Relaxed structures: Cu2InGaSe2S2

A uniaxial stress strained Cu2InGaSe2S2 along [010]. Positive strain is tensile. Indices refer to the conventional cell of the ordered crystal (Fmm2). On the tetragonal axes of the simpler crystal in which S and Se aren't told apart, [010] is of the type <110>. The atoms and the rest of the lattice relaxed, so that the only stress is the imposed one.

Cu2InGaSe2S2 (Fmm2), -0.75% uniaxial strain along [010], relaxed in r2SCAN:
{"group": "Fmm2", "cell": {"a": 7.822, "b": 7.848, "c": 11.133}, "sites": [["Cu", "8b", 0.25, 0.25, 0.2394], ["Ga", "4a", 0, 0, 0.5077], ["In", "4a", 0, 0, 0.0069], ["S", "8d", 0.2347, 0, 0.635], ["Se", "8c", 0, 0.2355, 0.3683]]}

Cu2InGaSe2S2 (Fmm2), -0.75% uniaxial strain along [010], relaxed in PBEsol:
{"group": "Fmm2", "cell": {"a": 7.79, "b": 7.799, "c": 11.041}, "sites": [["Cu", "8b", 0.25, 0.25, 0.2395], ["Ga", "4a", 0, 0, 0.5079], ["In", "4a", 0, 0, 0.007], ["S", "8d", 0.2352, 0, 0.637], ["Se", "8c", 0, 0.2357, 0.3661]]}

Cu2InGaSe2S2 (Fmm2), -1.5% uniaxial strain along [010], relaxed in r2SCAN:
{"group": "Fmm2", "cell": {"a": 7.789, "b": 7.822, "c": 11.184}, "sites": [["Cu", "8b", 0.25, 0.25, 0.26], ["Ga", "4a", 0, 0, 0.4924], ["In", "4a", 0, 0, 0.9926], ["S", "8c", 0, 0.2346, 0.3655], ["Se", "8d", 0.2357, 0, 0.632]]}

Cu2InGaSe2S2 (Fmm2), -1.5% uniaxial strain along [010], relaxed in PBEsol:
{"group": "Fmm2", "cell": {"a": 7.741, "b": 7.79, "c": 11.092}, "sites": [["Cu", "8b", 0.25, 0.25, 0.2599], ["Ga", "4a", 0, 0, 0.4921], ["In", "4a", 0, 0, 0.9925], ["S", "8c", 0, 0.235, 0.3636], ["Se", "8d", 0.2359, 0, 0.6342]]}

Cu2InGaSe2S2 (Fmm2), -2.25% uniaxial strain along [010], relaxed in r2SCAN:
{"group": "Fmm2", "cell": {"a": 7.729, "b": 7.823, "c": 11.234}, "sites": [["Cu", "8b", 0.25, 0.25, 0.2594], ["Ga", "4a", 0, 0, 0.4925], ["In", "4a", 0, 0, 0.9921], ["S", "8c", 0, 0.2344, 0.366], ["Se", "8d", 0.236, 0, 0.6323]]}

Cu2InGaSe2S2 (Fmm2), -2.25% uniaxial strain along [010], relaxed in PBEsol:
{"group": "Fmm2", "cell": {"a": 7.682, "b": 7.792, "c": 11.142}, "sites": [["Cu", "8b", 0.25, 0.25, 0.2593], ["Ga", "4a", 0, 0, 0.4922], ["In", "4a", 0, 0, 0.9921], ["S", "8c", 0, 0.2349, 0.3641], ["Se", "8d", 0.236, 0, 0.6345]]}

Cu2InGaSe2S2 (Fmm2), -2.25% uniaxial strain along [010], other dimensions held, relaxed in r2SCAN:
{"group": "Fmm2", "cell": {"a": 7.729, "b": 7.823, "c": 11.083}, "sites": [["Cu", "8b", 0.25, 0.25, 0.2594], ["Ga", "4a", 0, 0, 0.4924], ["In", "4a", 0, 0, 0.9919], ["S", "8c", 0, 0.2343, 0.3656], ["Se", "8d", 0.2359, 0, 0.6328]]}

Cu2InGaSe2S2 (Fmm2), -2.25% uniaxial strain along [010], other dimensions held, relaxed in PBEsol:
{"group": "Fmm2", "cell": {"a": 7.682, "b": 7.79, "c": 10.99}, "sites": [["Cu", "8b", 0.25, 0.25, 0.2593], ["Ga", "4a", 0, 0, 0.4921], ["In", "4a", 0, 0, 0.9919], ["S", "8c", 0, 0.2347, 0.3638], ["Se", "8d", 0.236, 0, 0.6349]]}
